Crystal record: CsPbBr2I (Pmma)

The starting structure is that of CsPbBr3 (Pm-3m), with 1/3 of the Br replaced by I in one ordered arrangement.

We optimised the atoms and lattice with plane-wave PBE in Quantum ESPRESSO, keeping the symmetry. We then ran the hybrid HSE06@PBE (GPAW) on the result. For comparison we relaxed it with the machine-learned potential PET-MAD-S 1.6.

Computing times, on virtual CPUs of a shared server
Method | k-points | One run
PBE (Quantum ESPRESSO) | 3×4×3 | 3.2 min on 6 CPUs
r2SCAN (VASP) | 3×4×3 | not given
HSE06@PBE (GPAW) | 2×3×2 | not given
PET-MAD-S 1.6 | n/a | under 1 s on 1 CPU
One run is the wall time to compute the 10-atom cell from scratch, at fixed geometry with those k-points, plus any analysis of its bands, orbitals and charges, which differs between methods.

A machine-learned potential finds that this structure, once disturbed, distorts and gains at least 12 meV per atom. The HSE06@PBE k-mesh misses a band edge, which was reached by a step of 0.40 eV along the PBE bands. Spin-orbit coupling is left out of the properties listed below, though the crystal holds I and Pb. The formation energy's elemental references include the Br2 molecule and the I2 molecule.

The crystal is orthorhombic (Pmma). Its primitive cell in POSCAR format:
CsPbBr2I
1.0
8.7226 0 0
0 5.9882 0
0 0 8.8805
Br I Cs Pb
4 2 2 2
Direct
0.75 0 0.2067
0 0.5 0
0.5 0.5 0
0.25 0 0.7933
0.5 0.5 0.5
0 0.5 0.5
0.75 0 0.7806
0.25 0 0.2194
0.75 0.5 0.2356
0.25 0.5 0.7644

At 0 K, PET-MAD-S 1.6 finds a vibration that is very soft or unstable.

Method | Band gap (eV) | Formation energy (eV/atom) | Volume per atom (Å³)
PBE | 1.67 | −1.315 | 46.39
HSE06@PBE | 2.18 | n/a | n/a
PET-MAD-S 1.6 | n/a | −1.508 | 44.91

In PBE the gap is direct; the valence edge is mainly Br p, Pb s and I p; the conduction edge is mainly Pb p. Local-orbital PBEsol+D3 in the program SIESTA disagrees on the volume per atom, giving 41.53 Å³.

A sample of this composition has been made, with a cell that fits Pm-3m (Lin et al., 2018).